Al4Se3S (Cm)

Al4Se3S was modelled from Ga4Se3S (Cm; itself made from GaSe by substitution) by replacing Ga by Al.

How was it computed?
VASP relaxed the cell in r2SCAN+D3(BJ), with PBE PAW potentials (Al, S, Se), a 450 eV cutoff, Gaussian smearing of 0.02 eV. That geometry also served for the hybrid HSE06@PBE (GPAW). A copy was also relaxed with rev-vdW-DF2 (VASP).

Computing times, on virtual CPUs of a shared Intel Xeon server
Method | k-points | One run
r2SCAN+D3(BJ) (VASP) | 7×4×7 | not given
r2SCAN+D3(BJ) (GPAW) | 7×4×7 | 6.2 min on 8 CPUs
rev-vdW-DF2 (VASP) | 7×4×7 | not given
r2SCAN+rVV10 (VASP) | 7×4×7 | not given
HSE06@PBE (GPAW) | 4×2×4 | 3 min on 2 CPUs
One run is the wall time to compute the 8-atom cell from scratch, at fixed geometry with those k-points, plus any analysis of its bands, orbitals and charges, which differs between methods.

The formation energy's elemental references include the S8 molecule.

Where are the atoms?
The crystal is monoclinic (Cm). Its primitive cell in extended XYZ format, in Å:
8
Lattice="0 3.6934 0 -0.7891 0 6.3448 8.2166 -1.8467 -0.0395" pbc="T T T"
S 2.033 0 2.402
Al 1.294 0 0.204
Al 6.577 0 2.963
Al 0.918 1.847 3.293
Al 6.174 1.847 6.163
Se 5.533 1.847 1.78
Se 1.776 1.847 5.589
Se 5.174 0 4.945

What does the calculation predict?
Band gap (eV): r2SCAN+D3(BJ) gives 1.57, HSE06@PBE gives 1.95, rev-vdW-DF2 gives 1.20
Formation energy (eV/atom): r2SCAN+D3(BJ) gives −0.868, rev-vdW-DF2 gives −0.800
Volume per atom (Å³): r2SCAN+D3(BJ) gives 24.05, rev-vdW-DF2 gives 24.24
Harmonic-mean hole mass (m_e): r2SCAN+D3(BJ) gives 0.55, rev-vdW-DF2 gives 0.45

In r2SCAN+D3(BJ) the gap is indirect; the valence edge is mainly Se p and S p.

What is known of its stability?
At 0 K, the machine-learned potential PET-OMat-S+D3(BJ) finds no imaginary vibration in a supercell of 32 atoms.